Ba2WAlO6 (Fm-3m)

This crystal was modelled from Ba2WInO6 (I4/mmm) by replacing In by Al.

How was it computed?
Our DFT code relaxed the cell in r2SCAN, with our DFT code's soft PAW datasets, plane waves to 500 eV, Gaussian smearing of 0.1 eV. A copy was also relaxed with the hybrid HSE06 (our DFT code), PBEsol (our DFT code) and the machine-learned potential PET-OMAD-S.

Computing times, on virtual CPUs of a shared AMD EPYC server
Method | k-points | One run
r2SCAN (our DFT code) | 7×7×7 | 28 s on 1 CPU
r2SCAN (VASP) | 7×7×7 | not given
PBEsol (our DFT code) | 7×7×7 | 21 s on 1 CPU
LAK (VASP) | 7×7×7 | not given
HSE06 (our DFT code) | 7×7×7 | 25 s on 6 CPUs
PET-OMAD-S | n/a | under 1 s on 1 CPU
One run is the wall time to compute the 10-atom cell from scratch, at fixed geometry with those k-points, plus any analysis of its bands, orbitals and charges, which differs between methods.

HSE06 tends to make a metal's bands too wide and its moments too large, so a GGA is often nearer to measurement. The density of states is a broadened average over interpolated bands, and can be 20% or more from the value at the Fermi level itself.

Where are the atoms?
Cubic, Fm-3m (No. 225), with a = 7.927 Å
O 24e (0, 0, 0.248)
Al 4a (0, 0, 0)
Ba 8c (1/4, 1/4, 1/4)
W 4b (0, 0, 1/2)

What is known of its stability?
At 0 K, r2SCAN finds no imaginary vibration at the zone centre, though HSE06 finds it unstable, with imaginary vibration at the zone centre (down to 291i cm⁻¹).

What does the calculation predict?
Property | r2SCAN | HSE06 | PBEsol | PET-OMAD-S
Formation energy (eV/atom) | −2.908 | −2.667 | −2.777 | n/a
Volume per atom (Å³) | 12.45 | 12.34 | 12.27 | 12.36
Bulk modulus (GPa) | n/a | n/a | 181 | 173
Density of states at E_F (states/eV per atom) | 0.51 | 0.41 | 0.47 | n/a
Shear modulus (GPa) | n/a | n/a | 101 | 98
Debye temperature from elasticity (K) | n/a | n/a | 514 | 508
Highest phonon at Γ (cm⁻¹) | 773 | n/a | 773 | 750

It has no band gap in r2SCAN, and the states at the Fermi level are mainly W d and O p. It has none in HSE06 either. RPA@r2SCAN in the program VASP has no result, as it didn't converge within the allowed steps.